Relaxed structures: Ti4Ir3

In Ti4Ir3, a fraction x of the Ir atoms was replaced by Ru. Every composition used one cell of 14 atoms with 6 of these sites, and the atoms and the lattice relaxed.

Ti4Ir3 (R-3), relaxed in r2SCAN:
{"group": "R-3", "cell": {"a": 11.6, "c": 5.365}, "sites": [["Ir", "18f", 0.0476, 0.8096, 0.6662], ["Ti", "3a", 0, 0, 0], ["Ti", "3b", 0, 0, 0.5], ["Ti", "18f", 0.0475, 0.8105, 0.1647]]}

Ti4Ir2Ru (P-1), relaxed in PBEsol:
{"group": "P-1", "cell": {"a": 5.316, "b": 6.864, "c": 6.868, "alpha": 113.58, "beta": 104.94, "gamma": 104.95}, "sites": [["Ir", "2i", 0.1454, 0.5709, 0.8589], ["Ir", "2i", 0.2855, 0.1432, 0.7138], ["Ru", "2i", 0.4237, 0.7129, 0.5689], ["Ti", "1a", 0, 0, 0], ["Ti", "1d", 0.5, 0, 0], ["Ti", "2i", 0.0749, 0.288, 0.4277], ["Ti", "2i", 0.2159, 0.8599, 0.2878], ["Ti", "2i", 0.3562, 0.4281, 0.1474]]}

Ti4Ru2Ir (P-1), relaxed in PBEsol:
{"group": "P-1", "cell": {"a": 5.302, "b": 6.858, "c": 6.858, "alpha": 113.61, "beta": 104.91, "gamma": 104.93}, "sites": [["Ir", "2i", 0.1424, 0.5725, 0.858], ["Ru", "2i", 0.2865, 0.1452, 0.7154], ["Ru", "2i", 0.426, 0.7138, 0.5711], ["Ti", "1a", 0, 0, 0], ["Ti", "1d", 0.5, 0, 0], ["Ti", "2i", 0.0754, 0.2859, 0.4318], ["Ti", "2i", 0.2173, 0.8606, 0.2928], ["Ti", "2i", 0.3598, 0.4321, 0.1465]]}

Ti8Ru5Ir (P1), relaxed in PBEsol:
14
Lattice="5.7413 3.3136 1.7651 -5.7403 3.3127 1.7633 -0.0002 -6.6262 1.7641" pbc="T T T"
Ti -0.004 -0.01 0.011
Ir -0.818 -2.356 1.756
Ru 2.462 0.471 1.765
Ru -1.633 1.901 1.752
Ti 4.072 -1.411 2.642
Ti -4.062 1.395 2.64
Ti 3.237 2.846 2.64
Ti -0.831 4.226 2.645
Ti 0.843 -4.243 2.65
Ti -3.265 -2.837 2.652
Ti 0.007 0.018 2.656
Ru 1.631 -1.893 3.529
Ru -2.452 -0.471 3.526
Ru 0.82 2.365 3.537

Ti4Ru3 (R-3), relaxed in r2SCAN:
{"group": "R-3", "cell": {"a": 11.571, "c": 5.317}, "sites": [["Ru", "18f", 0.0469, 0.81, 0.6693], ["Ti", "3a", 0, 0, 0], ["Ti", "3b", 0, 0, 0.5], ["Ti", "18f", 0.0484, 0.806, 0.1672]]}
